Computed properties of BaSrMg5Hg5 (Pmmm)

BaSrMg5Hg5 was modelled from Sr2Mg5Ag5 (Pmmm) by replacing 50% of the Sr by Ba in an ordered pattern, then replacing Ag by Hg.

How was it computed?
r2SCAN: meta-GGA DFT (VASP), gave the structure
PBEsol: plane-wave DFT (VASP), relaxed for itself
PET-OMat-S: machine-learned potential, relaxed for itself
BEEF-vdW: plane-wave DFT (VASP), at the r2SCAN geometry

Computing times, on virtual CPUs of a shared Intel Xeon server
Method | k-points | One run
r2SCAN (VASP) | 7×6×3 | not given
r2SCAN (GPAW) | 7×6×3 | 7.3 min on 8 CPUs
PBEsol (VASP) | 7×6×3 | not given
BEEF-vdW (VASP) | 7×6×3 | not given
PET-OMat-S | n/a | under 1 s on 1 CPU
One run is the wall time to compute the 12-atom cell from scratch, at fixed geometry with those k-points, plus any analysis of its bands, orbitals and charges, which differs between methods.

BEEF-vdW is a GGA with nonlocal correlation for dispersion forces, fitted with surface chemistry in mind. The density of states is a broadened average over interpolated bands, and can be 20% or more from the value at the Fermi level itself.

Where are the atoms?
The crystal is orthorhombic (Pmmm). Its primitive cell in fractional coordinates:
a, b, c = 4.777, 6.135, 10.605 Å; α, β, γ = 90°, 90°, 90°
Mg 0.5 0 0.5
Mg 0.5 0.2514 0.2458
Mg 0.5 0.7486 0.7542
Mg 0.5 0.7486 0.2458
Mg 0.5 0.2514 0.7542
Ba 0 0 0
Sr 0 0.5 0.5
Hg 0.5 0.5 0
Hg 0 0 0.3377
Hg 0 0 0.6623
Hg 0 0.5 0.1869
Hg 0 0.5 0.8131

What is known of its stability?
At 0 K, PET-OMat-S finds a vibration that is very soft or unstable.

What does the calculation predict?
Formation energy (eV/atom): r2SCAN gives −0.347, PBEsol gives −0.379, PET-OMat-S gives −0.295
Volume per atom (Å³): r2SCAN gives 25.90, PBEsol gives 25.28, PET-OMat-S gives 26.71
Bulk modulus (GPa): PET-OMat-S gives 33
Density of states within 0.4 eV of E_F (states/eV per atom): r2SCAN gives 0.48, PBEsol gives 0.50, BEEF-vdW gives 0.52

It has no band gap in r2SCAN.